Relaxed structures: PtAuCuIn

In PtAuCuIn, a fraction x of the Pt atoms was replaced by Pd. Every composition used one cell of 8 atoms with 2 of these sites, and the atoms and the lattice relaxed.

PtAuCuIn (F222), relaxed in PBEsol (our DFT code):
{"group": "F222", "cell": {"a": 5.629, "b": 5.631, "c": 7.953}, "sites": [["Au", "4b", 0, 0, 0.5], ["Cu", "4d", 0.25, 0.25, 0.75], ["In", "4c", 0.25, 0.25, 0.25], ["Pt", "4a", 0, 0, 0]]}

PtAuCuIn (F222), relaxed in GAM (VASP):
{"group": "F222", "cell": {"a": 5.845, "b": 5.856, "c": 7.969}, "sites": [["Au", "4b", 0, 0, 0.5], ["Cu", "4c", 0.25, 0.25, 0.25], ["In", "4d", 0.25, 0.25, 0.75], ["Pt", "4a", 0, 0, 0]]}

PtAuCuIn (F222), relaxed in r2SCAN (our DFT code):
{"group": "F222", "cell": {"a": 5.681, "b": 5.685, "c": 7.951}, "sites": [["Au", "4b", 0, 0, 0.5], ["Cu", "4c", 0.25, 0.25, 0.25], ["In", "4d", 0.25, 0.25, 0.75], ["Pt", "4a", 0, 0, 0]]}

PtAuCuIn (F222), relaxed in HSE06 (our DFT code):
{"group": "F222", "cell": {"a": 5.663, "b": 5.665, "c": 8.059}, "sites": [["Au", "4b", 0, 0, 0.5], ["Cu", "4d", 0.25, 0.25, 0.75], ["In", "4c", 0.25, 0.25, 0.25], ["Pt", "4a", 0, 0, 0]]}

PtAuCuIn (F222), relaxed in HISS (our DFT code):
{"group": "F222", "cell": {"a": 5.653, "b": 5.656, "c": 8.017}, "sites": [["Au", "4b", 0, 0, 0.5], ["Cu", "4d", 0.25, 0.25, 0.75], ["In", "4c", 0.25, 0.25, 0.25], ["Pt", "4a", 0, 0, 0]]}

PdPtAu2Cu2In2 (C222), relaxed in GAM (VASP):
{"group": "C222", "cell": {"a": 5.876, "b": 7.913, "c": 5.889}, "sites": [["Au", "2b", 0, 0.5, 0], ["Au", "2d", 0, 0, 0.5], ["Cu", "4k", 0.25, 0.25, 0.7496], ["In", "4k", 0.25, 0.25, 0.2502], ["Pd", "2a", 0, 0, 0], ["Pt", "2c", 0, 0.5, 0.5]]}

PdPtAu2Cu2In2 (C222), relaxed in r2SCAN (our DFT code):
{"group": "C222", "cell": {"a": 5.699, "b": 7.853, "c": 5.731}, "sites": [["Au", "2b", 0, 0.5, 0], ["Au", "2d", 0, 0, 0.5], ["Cu", "4k", 0.25, 0.25, 0.7492], ["In", "4k", 0.25, 0.25, 0.2488], ["Pd", "2a", 0, 0, 0], ["Pt", "2c", 0, 0.5, 0.5]]}

PdPtAu2Cu2In2 (C222), relaxed in HSE06 (our DFT code):
{"group": "C222", "cell": {"a": 5.683, "b": 8.0, "c": 5.689}, "sites": [["Au", "2b", 0, 0.5, 0], ["Au", "2d", 0, 0, 0.5], ["Cu", "4k", 0.25, 0.25, 0.7494], ["In", "4k", 0.25, 0.25, 0.2497], ["Pd", "2a", 0, 0, 0], ["Pt", "2c", 0, 0.5, 0.5]]}

PdPtAu2Cu2In2 (C222), relaxed in HISS (our DFT code):
{"group": "C222", "cell": {"a": 5.734, "b": 7.68, "c": 5.831}, "sites": [["Au", "2b", 0, 0.5, 0], ["Au", "2d", 0, 0, 0.5], ["Cu", "4k", 0.25, 0.25, 0.7502], ["In", "4k", 0.25, 0.25, 0.2496], ["Pd", "2a", 0, 0, 0], ["Pt", "2c", 0, 0.5, 0.5]]}

PdAuCuIn (F222), relaxed in PBEsol (our DFT code):
{"group": "F222", "cell": {"a": 5.665, "b": 5.689, "c": 7.779}, "sites": [["Au", "4b", 0, 0, 0.5], ["Cu", "4c", 0.25, 0.25, 0.25], ["In", "4d", 0.25, 0.25, 0.75], ["Pd", "4a", 0, 0, 0]]}

PdAuCuIn (F222), relaxed in r2SCAN (our DFT code):
{"group": "F222", "cell": {"a": 5.773, "b": 5.779, "c": 7.682}, "sites": [["Au", "4b", 0, 0, 0.5], ["Cu", "4d", 0.25, 0.25, 0.75], ["In", "4c", 0.25, 0.25, 0.25], ["Pd", "4a", 0, 0, 0]]}
